Relaxed structures: YMn8Fe4

One point defect at a time was put into YMn8Fe4: Fe-on-Mn antisite (14-fold site); Mn vacancy (10-fold site). The perfect cell has 26 atoms. Its lattice was held, and the atoms relaxed.

YMn8Fe4 (started in I4/mmm), spin-polarized, relaxed in PBEsol (doubtful):
{"group": "Immm", "cell": {"a": 4.596, "b": 8.135, "c": 8.135}, "sites": [["Fe", "8k", 0.25, 0.25, 0.25], ["Mn", "4g", 0, 0.3639, 0], ["Mn", "4h", 0, 0.2741, 0.5], ["Mn", "4i", 0, 0, 0.3639], ["Mn", "4j", 0, 0.5, 0.2742], ["Y", "2a", 0, 0, 0]]}

A neutral Fe-on-Mn antisite (14-fold site) in YMn8Fe4 (I4/mmm), 26-atom cell, spin-polarized, relaxed in PBEsol (doubtful):
26
Lattice="-4.0673 -4.0673 -2.2982 4.0673 -4.0673 -2.2982 -4.0673 -4.0673 6.8945" pbc="T T T"
Fe -2.033 -6.095 -3.444
Mn -1.83 -8.139 -2.305
Mn -0.001 -6.276 -2.3
Y -4.052 -4.067 -2.298
Fe -1.135 -4.067 -2.298
Mn 1.141 -4.067 -2.298
Fe -2.034 -6.109 -1.15
Fe -2.033 -2.04 -1.152
Mn -2.966 -8.135 0
Y -0.005 -8.135 0
Mn -4.067 -5.91 -0.002
Mn -0.004 -5.171 -0.006
Mn -2.23 -4.074 -0.001
Mn -0.003 -2.962 -0.006
Fe 2.03 -6.098 1.147
Fe -2.034 -10.16 1.15
Fe -2.037 -6.104 1.151
Fe -2.036 -2.045 1.154
Mn -4.071 -9.24 2.305
Mn -1.83 -8.131 2.305
Mn -4.071 -7.031 2.304
Mn 0 -6.292 2.3
Mn -1.106 -4.067 2.298
Fe -2.036 -6.09 3.443
Mn -4.069 -5.926 4.598
Mn -2.23 -4.061 4.597

A neutral Mn vacancy (10-fold site) in YMn8Fe4 (I4/mmm), 26-atom cell, spin-polarized, relaxed in PBEsol (doubtful):
25
Lattice="-4.0673 -4.0673 -2.2982 4.0673 -4.0673 -2.2982 -4.0673 -4.0673 6.8945" pbc="T T T"
Mn -1.777 -8.135 -2.298
Mn 0.006 -6.355 -2.29
Mn -1.129 -4.119 -2.308
Mn 1.072 -4.08 -2.256
Fe 2.039 -6.081 -1.154
Fe 2.06 -2.062 -1.163
Fe -2.007 -10.139 -1.135
Fe -2.028 -6.121 -1.144
Mn -2.995 -8.122 -0.042
Mn -4.061 -5.847 -0.008
Mn -0.009 -5.158 -0.003
Mn -2.305 -4.067 0
Mn -0.009 -2.976 0.003
Y -0.052 -8.143 0.103
Fe -2.014 -10.111 1.178
Fe -2.034 -6.156 1.178
Mn -4.014 -9.203 2.304
Mn -4.014 -7.067 2.292
Mn 0.025 -6.215 2.293
Mn -1.129 -4.015 2.308
Fe -2.034 -10.113 3.418
Fe -2.014 -6.159 3.419
Y -0.052 -8.127 4.493
Mn -4.042 -5.987 4.601
Mn -2.253 -4.067 4.596
